BaInGa2Ge (C2)

The starting structure is a calculated one from the Alexandria database (agm005002975).

The geometry is from PBEsol (our DFT code, 420 eV cutoff) under symmetry constraints. Single-point runs followed with the hybrid HSE06 (our DFT code) and the hybrid HISS+SOC (our DFT code). Values from the machine-learned potential MACE-MPA-0 follow a separate relaxation.

Computing times, on virtual CPUs of a shared AMD EPYC server
Method | k-points | One run
PBEsol (our DFT code) | 8×8×10 | 76 s on 1 CPU
mBEEF (VASP) | 8×8×10 | not given
r2SCAN (GPAW) | 8×8×10 | not given
HSE06 (our DFT code) | 8×8×10 | 92 s on 8 CPUs
HISS+SOC (our DFT code) | 8×8×10 | 6.4 min on 16 CPUs
MACE-MPA-0 | n/a | under 1 s on 1 CPU
One run is the wall time to compute the 5-atom cell from scratch, at fixed geometry with those k-points, plus any analysis of its bands, orbitals and charges, which differs between methods.

The relaxed crystal lies within 0.1 Å of the higher symmetry Imm2. In a test of crystals so near a higher symmetry, about one in twenty had stopped over 1 meV per atom short of its minimum. PBEsol: This metal's shear constants change too much with the k-mesh or smearing to give. HSE06 tends to make a metal's bands too wide and its moments too large, so a GGA is often nearer to measurement. HISS+SOC tends to make a metal's bands too wide and its moments too large, so a GGA is often nearer to measurement. HISS is a doubly range-separated hybrid on PBE, with exact exchange only at middle range. The density of states is a broadened average over interpolated bands, and can be 20% or more from the value at the Fermi level itself.

The crystal is monoclinic (C2). Its primitive cell in extended XYZ format, in Å:
5
Lattice="-2.3443 -2.436 5.2302 -2.3443 -2.436 -5.2302 4.6941 -0.0055 0" pbc="T T T"
Ga -2.344 -2.436 -1.403
Ga 0.003 -2.439 -2.734
Ge -2.344 -2.436 1.135
In 0.003 -2.439 2.579
Ba -2.344 -2.436 5.21

At 0 K, PBEsol finds no imaginary vibration at the zone centre.

Property | Method and value
Formation energy (eV/atom) | PBEsol gives −0.402, MACE-MPA-0 gives −0.373
Volume per atom (Å³) | PBEsol gives 23.95, MACE-MPA-0 gives 25.62
Bulk modulus (GPa) | PBEsol gives 50, MACE-MPA-0 gives 41
Density of states at E_F (states/eV per atom) | PBEsol gives 0.30, HSE06 gives 0.21, HISS+SOC gives 0.20
Highest phonon at Γ (cm⁻¹) | PBEsol gives 208, MACE-MPA-0 gives 174

It has no band gap in PBEsol. It has none in HSE06 or HISS+SOC either.